Computed properties of Zr4CoAu (I422)

The starting structure is that of Hf2Ni (I4/mcm), with Ni replaced by equal parts of Co and Au and Hf replaced by Zr in one ordered arrangement.

Method
We optimised the atoms and lattice with plane-wave PBE in Quantum ESPRESSO, keeping the symmetry. For comparison we relaxed it with the machine-learned potential MACE-MPA-0.

Computing times, on virtual CPUs of a shared server
Method | k-points | One run
PBE (Quantum ESPRESSO) | 8×8×8 | 1.9 min on 6 CPUs
MACE-MPA-0 | n/a | under 1 s on 1 CPU
One run is the wall time to compute the 6-atom cell from scratch, at fixed geometry with those k-points, plus any analysis of its bands, orbitals and charges, which differs between methods.

The density of states is a broadened average over interpolated bands, and can be 20% or more from the value at the Fermi level itself. The properties listed below are for a state with no moment on Co.

Properties
Property | PBE | MACE-MPA-0
Formation energy (eV/atom) | −0.290 | −0.284
Volume per atom (Å³) | 19.80 | 20.04
Bulk modulus (GPa) | n/a | 127
Density of states at E_F (states/eV per atom) | 1.29 | n/a
Shear modulus (GPa) | n/a | 24
Highest phonon at Γ (cm⁻¹) | n/a | 208

It has no band gap in PBE, and the states at the Fermi level are mainly Zr d.

Stability
At 0 K, PBE in the program VASP finds no imaginary vibration at the zone centre.

Structure
data_Zr4CoAu
_symmetry_space_group_name_H-M 'I422'
_symmetry_Int_Tables_number 97
_cell_length_a 6.668
_cell_length_b 6.668
_cell_length_c 5.343
_cell_angle_alpha 90
_cell_angle_beta 90
_cell_angle_gamma 90
loop_
_atom_site_label
_atom_site_fract_x
_atom_site_fract_y
_atom_site_fract_z
Co1 0 0 0.5
Zr1 0.1598 0.3402 0.25
Au1 0 0 0